Mn2Ni5Si (Pbam)

The starting structure is a calculated one from the Alexandria database (agm005969914).

How was it computed?
r2SCAN: meta-GGA DFT (VASP), gave the structure
PBEsol: plane-wave DFT (VASP), relaxed for itself
MACE-MPA-0: machine-learned potential, relaxed for itself
vdW-DF2: plane-wave DFT (VASP), at the r2SCAN geometry

Computing times, on virtual CPUs of a shared Intel Xeon server
Method | k-points | One run
r2SCAN (VASP) | 6×3×8 | not given
PBEsol (VASP) | 6×3×8 | not given
vdW-DF2 (VASP) | 6×3×8 | not given
MACE-MPA-0 | n/a | under 1 s on 1 CPU
PBEsol+DMFT (w2dynamics) | 10×8×4 | 15 min on 16 CPUs
One run is the wall time to compute the 16-atom cell from scratch, at fixed geometry with those k-points, plus any analysis of its bands, orbitals and charges, which differs between methods. DMFT's k-points and times are for primitive cells, which can have fewer atoms, and one run covers its bands and all the iterations of its loop.

r2SCAN tends to overstate a metal's moments. The formation energy's elemental references include antiferromagnetic fcc Mn. vdW-DF2 is the second nonlocal van der Waals functional, made for molecules. The density of states is a broadened average over interpolated bands, and can be 20% or more from the value at the Fermi level itself. The spins were started parallel, and another order may lie lower.

What does the calculation predict?
Property | r2SCAN | PBEsol | MACE-MPA-0 | vdW-DF2
Formation energy (eV/atom) | −0.361 | −0.265 | −0.278 | n/a
Spin moment per atom (μB) | 1.25 | 1.18 | n/a | 1.15
Volume per atom (Å³) | 11.32 | 11.02 | 11.59 | n/a
Bulk modulus (GPa) | n/a | n/a | 181 | n/a
Density of states within 0.4 eV of E_F (states/eV per atom) | 0.42 | 0.62 | n/a | 0.68

It has no band gap in r2SCAN. Dynamical mean-field theory (PBEsol+DMFT in w2dynamics; U = 6 eV and J = 0.76 eV on Mn d; U = 8.5 eV and J = 0.93 eV on Ni d) describes the paramagnet at 600 K. Such results depend on U and J. The paramagnet is a bad metal, in which d electrons of Mn scatter too strongly to form quasiparticles, so it has no mass enhancement. It has unscreened d moments of up to 3.5 μB.

What is known of its stability?
At 0 K, MACE-MPA-0 finds no imaginary vibration in a supercell of 64 atoms.

Where are the atoms?
The crystal is orthorhombic (Pbam). Its primitive cell in POSCAR format:
Mn2Ni5Si
1.0
4.9693 0 0
0 9.8214 0
0 0 3.7101
Si Mn Ni
2 4 10
Direct
0 0.5 0.5
0.5 0 0.5
0.1954 0.1367 0
0.8046 0.8633 0
0.6954 0.3633 0
0.3046 0.6367 0
0 0 0.5
0.5 0.5 0.5
0.1978 0.3894 0
0.8022 0.6106 0
0.6978 0.1106 0
0.3022 0.8894 0
0.0566 0.745 0.5
0.9434 0.255 0.5
0.5566 0.755 0.5
0.4434 0.245 0.5